Computed properties of Ag3SnF7 (R3m)

This crystal was built from Ag3TiF7 (R3m) by replacing Ti by Sn.

Structure relaxed by r2SCAN in the program VASP. Also run on that structure: the hybrid HSE06 (VASP). Relaxed separately: PBEsol (GPAW).

Computing times, on virtual CPUs of a shared Intel Xeon server
Method | k-points | One run
r2SCAN (VASP) | 5×5×5 | not given
PBEsol (GPAW) | 5×5×5 | 1.8 min on 2 CPUs
r2SCANh (VASP) | 3×3×3 | not given
HSE06 (VASP) | 3×3×3 | not given
HSE06+BSE (VASP) | 5×5×5 | not given
One run is the wall time to compute the 11-atom cell from scratch, at fixed geometry with those k-points, plus any analysis of its bands, orbitals and charges, which differs between methods. Semilocal runs correct the energies, forces and stresses of HSE06 (VASP) for a coarse k-mesh, and a single run's time leaves them out. The time of a method with +BSE in its name includes its semilocal bands and screening, but not the run whose gap it borrows.

Optical values are for the mean permittivity over polarisations, from direct transitions, broadened by 0.1 eV or more, and lack excitons, local fields and phonons. They have a k-mesh of their own (8×8×8), which can leave them a few per cent off. For HSE06 they come from the transitions of r2SCAN, all moved by the difference between the direct gaps, which can jump by a few tenths of an eV where that gap changes its k-point or its bands. The onset of absorption is not the band gap. In tests on known crystals, it was typically 23% too low in PBEsol and 8% too low in r2SCAN, but 9% too high with the hybrid HSE06. The HSE06 k-mesh is coarse, which can put its gap about 0.05 eV off.

The crystal is trigonal (R3m). Its primitive cell in JSON:
{"lattice_angstrom": [[3.6457, 2.1048, 3.321], [-3.6457, 2.1048, 3.321], [0.0, -4.2097, 3.321]], "species": ["F", "F", "F", "F", "F", "F", "F", "Sn", "Ag", "Ag", "Ag"], "fractional": [[0.4202, 0.4202, 0.4202], [0.8825, 0.5127, 0.8825], [0.8825, 0.8825, 0.5127], [0.5127, 0.8825, 0.8825], [0.4175, 0.8866, 0.4175], [0.4175, 0.4175, 0.8866], [0.8866, 0.4175, 0.4175], [0.6248, 0.6248, 0.6248], [0.141, 0.7203, 0.141], [0.141, 0.141, 0.7203], [0.7203, 0.141, 0.141]]}

Band gap (eV): r2SCAN gives 1.15, HSE06 gives 2.61, PBEsol gives 0.55
Formation energy (eV/atom): r2SCAN gives −1.882, PBEsol gives −1.598
Volume per atom (Å³): r2SCAN gives 13.90, PBEsol gives 13.68
Onset of strong absorption (10 per μm), in eV: r2SCAN gives 4.28, HSE06 gives 4.40, PBEsol gives 3.35

In r2SCAN the gap is indirect; the valence edge is mainly Ag d. Excitons were added by the Bethe-Salpeter equation (HSE06+BSE, in VASP), on r2SCAN bands moved rigidly to the gap of HSE06. In tests, such excitons' binding energies lay 10 to 90% above those of published calculations. The ions are held still. In a polar crystal their screening weakens the real binding, at times severalfold if it is well under 1 eV. In HSE06+BSE, the lowest direct exciton's binding energy is 0.92 eV. The binding energy counts from the smallest direct gap, and that exciton is dark or weak.

At 0 K, the machine-learned potential PET-MAD-S 1.6 finds no imaginary vibration at the zone centre.